Computed properties of Sn4Ge2Si3C3 (P1)

Sn4Ge2Si3C3 was modelled from Ge2SiC (R3m; itself made from C by substitution) by replacing 66.7% of the Ge by Sn in an ordered pattern.

How was it computed?
The DFT code relaxed the cell in r2SCAN, with the DFT code's soft PAW datasets, plane waves to 500 eV, Gaussian smearing of 0.1 eV. A copy was also relaxed with the hybrid HSE06.

Computing times, on virtual CPUs of a shared AMD EPYC server
Method | k-points | One run
r2SCAN | 6×6×5 | 4.2 min on 1 CPU
r2SCAN (second run) | 6×6×5 | 4.7 min on 4 CPUs
HSE06 | 6×6×5 | 2 min on 8 CPUs
One run is the wall time to compute the 12-atom cell from scratch, at fixed geometry with those k-points, plus any analysis of its bands, orbitals and charges, which differs between methods.

The formation energy's elemental references include diamond-cubic C. HSE06 tends to make a metal's bands too wide and its moments too large, so a GGA is often nearer to measurement.

Where are the atoms?
The crystal is triclinic (P1). Its primitive cell in fractional coordinates:
a, b, c = 6.579, 6.567, 6.684 Å; α, β, γ = 71.15°, 80.78°, 60.06°
C 0.9778 0.0248 0.9838
C 0.3605 0.3286 0.0036
C 0.6667 0.6459 0.0051
Si 0.0026 0.4788 0.5064
Si 0.3046 0.8579 0.5045
Si 0.6877 0.1691 0.4793
Sn 0.003 0.6307 0.0983
Sn 0.3307 0.9698 0.0979
Sn 0.3445 0.443 0.6565
Sn 0.6634 0.7828 0.657
Ge 0.6711 0.3006 0.092
Ge 0.9874 0.118 0.6655

What is known of its stability?
At 0 K, r2SCAN finds no imaginary vibration at the zone centre. In r2SCAN it is unstable against its elements.

What does the calculation predict?
Property | r2SCAN | HSE06
Formation energy (eV/atom) | 0.644 | 0.693
Volume per atom (Å³) | 19.74 | 19.55

It has no band gap in r2SCAN. It has none in HSE06 either.